Crystal record: Ti3CN (R3c)

This crystal was modelled from Zr3CN (R3c; itself made from Zr3N2 by substitution) by replacing Zr by Ti.

The geometry is from PBE (GPAW, 850 eV cutoff) under symmetry constraints. Values from the machine-learned potential PET-OMAD-S and optB88-vdW (VASP) follow a separate relaxation.

Computing times, on virtual CPUs of a shared server
Method | k-points | One run
PBE (GPAW) | 7×7×7 | 4.3 min on 6 CPUs
optB88-vdW (VASP) | 7×7×7 | not given
r2SCAN (VASP) | 7×7×7 | not given
PET-OMAD-S | n/a | under 1 s on 1 CPU
One run is the wall time to compute the 10-atom cell from scratch, at fixed geometry with those k-points, plus any analysis of its bands, orbitals and charges, which differs between methods.

The density of states is a broadened average over interpolated bands, and can be 20% or more from the value at the Fermi level itself. The formation energy's elemental references include diamond-cubic C.

Method | Formation energy (eV/atom) | Volume per atom (Å³) | Bulk modulus (GPa) | Density of states at E_F (states/eV per atom)
PBE | −1.078 | 11.66 | n/a | 0.78
PET-OMAD-S | −1.244 | 11.22 | 203 | n/a
optB88-vdW | −1.207 | 11.61 | n/a | 0.81

It has no band gap in PBE, and the states at the Fermi level are mainly Ti d.

At 0 K, PET-OMAD-S finds no imaginary vibration in a supercell of 80 atoms.

{"space_group": "R3c (No. 161, hexagonal axes)", "abc_angstrom": [5.253, 5.253, 14.638], "angles": [90, 90, 120], "sites": [["C", "6a", 0, 0, 0.3416], ["N", "6a", 0, 0, 0.1591], ["Ti", "18b", 0.0052, 0.3229, 0.2498]]}